Mg4SSeTe2 (Amm2)

This crystal was built from Cd4SSeTe2 (Pmm2; itself made from Cd2SeTe by substitution) by replacing Cd by Mg, then rearranging the S and Te atoms into a pattern of space group Amm2.

VASP relaxed the cell in PBEsol, with PBE PAW potentials (Mg, S, Se, Te), a 370 eV cutoff, Gaussian smearing of 0.02 eV. That geometry also served for the hybrid PBE0@PBE (GPAW). A copy was also relaxed with the machine-learned potential PET-OMAD-S.

Computing times, on virtual CPUs of a shared server
Method | k-points | One run
PBEsol (VASP) | 4×4×3 | not given
r2SCAN+rVV10 (VASP) | 4×4×3 | not given
PBE0@PBE (GPAW) | 2×2×2 | 2.6 min on 4 CPUs
PET-OMAD-S | n/a | under 1 s on 1 CPU
One run is the wall time to compute the 16-atom cell from scratch, at fixed geometry with those k-points, plus any analysis of its bands, orbitals and charges, which differs between methods.

Spin-orbit coupling is left out of the properties listed below, though the crystal holds Te. The formation energy's elemental references include the S8 molecule.

Property | PBEsol | PBE0@PBE | PET-OMAD-S
Band gap (eV) | 1.71 | 3.30 | n/a
Formation energy (eV/atom) | −1.030 | n/a | −1.038
Volume per atom (Å³) | 28.51 | n/a | 28.49
Bulk modulus (GPa) | n/a | n/a | 41

In PBEsol the gap is direct in this ordered cell; the valence edge is mainly Te p.

At 0 K, PET-OMAD-S finds no imaginary vibration at the zone centre. In PBEsol another ordering, of space group Aem2, lies 20 meV/atom lower.

The crystal is orthorhombic (Amm2). Its primitive cell in fractional coordinates:
a, b, c = 7.47, 7.47, 8.652 Å; α, β, γ = 90°, 90°, 70.87°
Te 0.7579 0.2454 0
Te 0.2454 0.7579 0
Te 0.2468 0.2468 0.2596
Te 0.2468 0.2468 0.7404
Se 0.7525 0.247 0.5
Se 0.247 0.7525 0.5
Mg 0.8508 0.8508 0
Mg 0.3721 0.3721 0
Mg 0.3993 0.8576 0.2651
Mg 0.8576 0.3993 0.2651
Mg 0.8724 0.8724 0.5
Mg 0.3913 0.3913 0.5
Mg 0.3993 0.8576 0.7349
Mg 0.8576 0.3993 0.7349
S 0.7516 0.7516 0.2595
S 0.7516 0.7516 0.7405